LiScPb2O6 (R3)

The starting structure is a calculated one from the Alexandria database (agm004950898).

How was it computed?
We optimised the atoms and lattice with plane-wave r2SCAN in our DFT code, keeping the symmetry. For comparison we relaxed it with PBEsol (our DFT code), the machine-learned potential SevenNet-0 and LDA (Quantum ESPRESSO).

Computing times, on virtual CPUs of a shared AMD EPYC server
Method | k-points | One run
r2SCAN (our DFT code) | 6×6×6 | 48 s on 1 CPU
r2SCAN (VASP) | 6×6×6 | not given
PBEsol (our DFT code) | 6×6×6 | 34 s on 1 CPU
LDA (Quantum ESPRESSO) | 6×6×6 | not given
r2SCAN (our DFT code, second run) | 6×6×6 | 33 s on 1 CPU
TASK (VASP) | 6×6×6 | not given
PBE0 (our DFT code) | 3×3×3 | 43 s on 1 CPU
HSE06 (VASP) | 3×3×3 | not given
SevenNet-0 | n/a | under 1 s on 1 CPU
One run is the wall time to compute the 10-atom cell from scratch, at fixed geometry with those k-points, plus any analysis of its bands, orbitals and charges, which differs between methods. Semilocal runs correct the energies, forces and stresses of PBE0 (our DFT code) for a coarse k-mesh, and a single run's time leaves them out.

What does the calculation predict?
Method | Formation energy (eV/atom) | Bulk modulus (GPa) | Shear modulus (GPa)
r2SCAN | −1.854 | n/a | n/a
PBEsol | −1.732 | 104 | 52
SevenNet-0 | −1.699 | 89 | 43
LDA | −2.003 | n/a | n/a

What is known of its stability?
At 0 K, PBEsol finds no imaginary vibration at the zone centre.

Where are the atoms?
The crystal is trigonal (R3). Its primitive cell in POSCAR format:
LiScPb2O6
1.0
-2.7307 -1.5766 -4.8598
0 3.1532 -4.8598
2.7307 -1.5766 -4.8598
Li O Sc Pb
1 6 1 2
Direct
0.9989 0.9989 0.9989
0.8994 0.6147 0.3153
0.3153 0.8994 0.6147
0.6147 0.3153 0.8994
0.8029 0.1238 0.4147
0.4147 0.8029 0.1238
0.1238 0.4147 0.8029
0.5071 0.5071 0.5071
0.2189 0.2189 0.2189
0.7182 0.7182 0.7182

Li has 6 O at 2.09 to 2.37 Å; Sc has 6 O at 2.06 to 2.19 Å; Pb has 6 O at 2.13 to 2.27 Å.